NiFeAlO4 (Imma)

The starting structure is that of ZnFeGaO4 (Imma), with Zn replaced by Ni, and Ga replaced by Al.

Method
VASP relaxed the atoms and the lattice in PBE+U, with PBE PAW potentials (O, Al, Fe_pv, Ni_pv), a 520 eV cutoff, Gaussian smearing of 0.05 eV, U = 5.3 eV on Fe d, U = 6.2 eV on Ni d and 5×5×5 k-points along the computed cell's own vectors. r2SCAN was run once at that geometry, with no U, from the same starting spins. The spins are collinear and spin–orbit coupling is left out, so no moment has an orbital part. An atom's moment is the part within a sphere round it, so the atoms' moments needn't add up to the cell's. In a test, such moments on V to Ni lay typically 0.2 to 0.4 μB from measured ordered moments. In a test, a search of spin orders like the one below ended with antiparallel spins for three in four known antiferromagnets, and with parallel ones for seven in eight ferromagnets.

Computing times, on virtual CPUs of a shared Intel Xeon server
Method | k-points | Work | Runs | Total CPU time
PBE+U (VASP) | 5×5×5 | 1 cell of 14 atoms, relaxed | 20 | 2.9 h
r2SCAN (VASP) | 5×5×5 | 1 cell of 14 atoms, fixed geometry | 1 | 27 min
A total includes any relaxation, mostly from another method's geometry, and further runs for band edges, spin states, other properties or references, whose cells and meshes can differ.

The PBE+U formation energy is against the pure elements, each relaxed by the same method but with no U on Fe or Ni. It includes the fitted corrections of Wang et al. (2021) that the Materials Project uses: −0.687 eV for each O, −2.256 eV for each Fe and −2.541 eV for each Ni. In a test on known compounds, such values lay typically 0.05 eV per atom from measured enthalpies, and over 0.18 in one case of ten. It doesn't show whether the crystal is stable against other compounds.

Results
Net spin moment of the 14-atom cell: PBE+U gives 6.00 μB, r2SCAN gives 6.00 μB
Formation energy: PBE+U gives −2.159 eV/atom
Volume: PBE+U gives 10.36 Å³ per atom

In PBE+U the state given has antiparallel spins that don't cancel, and a gap at the computed k-points. Its spins started with sizes of 5 μB on Fe and 1 μB on Ni. The crystal was first relaxed from a start with parallel spins, and two other patterns of signs were then tried at that geometry. The lower lay 47 meV per atom of Fe or Ni below the first state, so it was relaxed in its turn and is the one given. The first had parallel spins, with a net moment of 14.00 μB for this cell. An order that wasn't tried may lie lower. The relaxation kept the symmetry of the atoms and their starting spins. Any distortions of under 0.02 Å were then averaged out.

Structure
The crystal is orthorhombic, Imma (No. 74), with a = 5.823 Å, b = 6.045 Å, c = 8.244 Å. These and the sites are of the conventional cell, and the computed one has 14 atoms.

Element | Site | Position | Spin moment in PBE+U (μB) | Spin moment in r2SCAN (μB)
O | 8i | 0.2667, 1/4, 0.0158 | 0.14 | 0.15
O | 8h | 0, 0.0370, 0.2543 | 0.07 | 0.07
Al | 4c | 1/4, 1/4, 1/4 | 0.00 | 0.00
Fe | 4b | 0, 0, 1/2 | 4.29 | 4.11
Ni | 4e | 0, 3/4, 0.1310 | −1.78 | −1.62